Computed properties of Sr2PdAuN (P4/mmm)

This crystal was derived from Sr2PdCuN (P4/mmm) by replacing Cu by Au.

Our DFT code relaxed the cell in PBEsol, with our DFT code's soft PAW datasets, plane waves to 420 eV, Gaussian smearing of 0.1 eV. A copy was also relaxed with the machine-learned potential PET-MAD-S 1.6.

Computing times, on virtual CPUs of a shared AMD EPYC server
Method | k-points | One run
PBEsol (our DFT code) | 7×7×9 | 18 s on 1 CPU
r2SCAN (our DFT code) | 7×7×9 | 36 s on 1 CPU
MS-B86bl (VASP) | 7×7×9 | not given
HSE12 (our DFT code) | 6×6×7 | 75 s on 2 CPUs
HSE06 (our DFT code) | 6×6×7 | 74 s on 2 CPUs
PET-MAD-S 1.6 | n/a | under 1 s on 1 CPU
One run is the wall time to compute the 5-atom cell from scratch, at fixed geometry with those k-points, plus any analysis of its bands, orbitals and charges, which differs between methods.

A machine-learned potential finds that this structure, once disturbed, distorts and gains at least 11 meV per atom. The plasma energy is the unscreened one, from the bands' slopes on the Fermi surface, which was sampled on a fine grid of its own, and not on the k-mesh. It is not the plasmon's energy, which is shifted by transitions between bands. Among metals that have been measured, Drude fits to optical data mostly come within 10% of such values for simple and noble metals. They are up to about 40% lower for transition metals and their compounds, and lower still for strongly correlated ones. The mean over directions is a root mean square, and can be far from the value in any one direction: here the values in the basal plane and along c differ by a factor of up to 1.8. Spin-orbit coupling can matter with Au: in tests on metals with 5d elements, it lowered the plasma energy by 5% typically and 17% at most. The product ρλ of resistivity and mean free path follows from the Fermi surface alone, which was sampled on a fine grid of its own, and not on the k-mesh. It assumes one mean free path λ for all electrons, and gives neither ρ nor λ by itself. The smaller it is, the less resistivity a thin film's or wire's surfaces add. As a guide to real films it is rough: among metals that have been measured, fits to resistivity against thickness match it for some, and are larger for most, at times tenfold. The mean over directions is a harmonic one, and can be far from the value in any one direction: here the values in the basal plane and along c differ by a factor of up to 3.1. Spin-orbit coupling can matter with Au: in tests on W and Pt, it raised ρλ by 10 to 25%.

Formation energy (eV/atom): PBEsol gives −0.409, PET-MAD-S 1.6 gives −0.490
Volume per atom (Å³): PBEsol gives 21.62, PET-MAD-S 1.6 gives 22.37
Drude plasma energy (mean over directions), in eV: PBEsol gives 2.24
Resistivity times mean free path, ρλ (mean over directions), in 10⁻¹⁶ Ω m²: PBEsol gives 41.8

It has no band gap in PBEsol. With a finer grid through the Fermi surface, PBEsol gives a Drude plasma energy (mean over directions) of 2.19 eV. r2SCAN in our DFT code disagrees on the resistivity times mean free path, ρλ (mean over directions), giving 64.0 × 10⁻¹⁶ Ω m².

At 0 K, PBEsol finds it unstable, with imaginary vibration at the zone centre (down to 95i cm⁻¹).

The crystal is tetragonal, P4/mmm (No. 123), with a = 5.203 Å, c = 3.993 Å. Its sites are N 1d (1/2, 1/2, 1/2); Au 1c (1/2, 1/2, 0); Sr 2e (0, 1/2, 1/2); Pd 1a (0, 0, 0).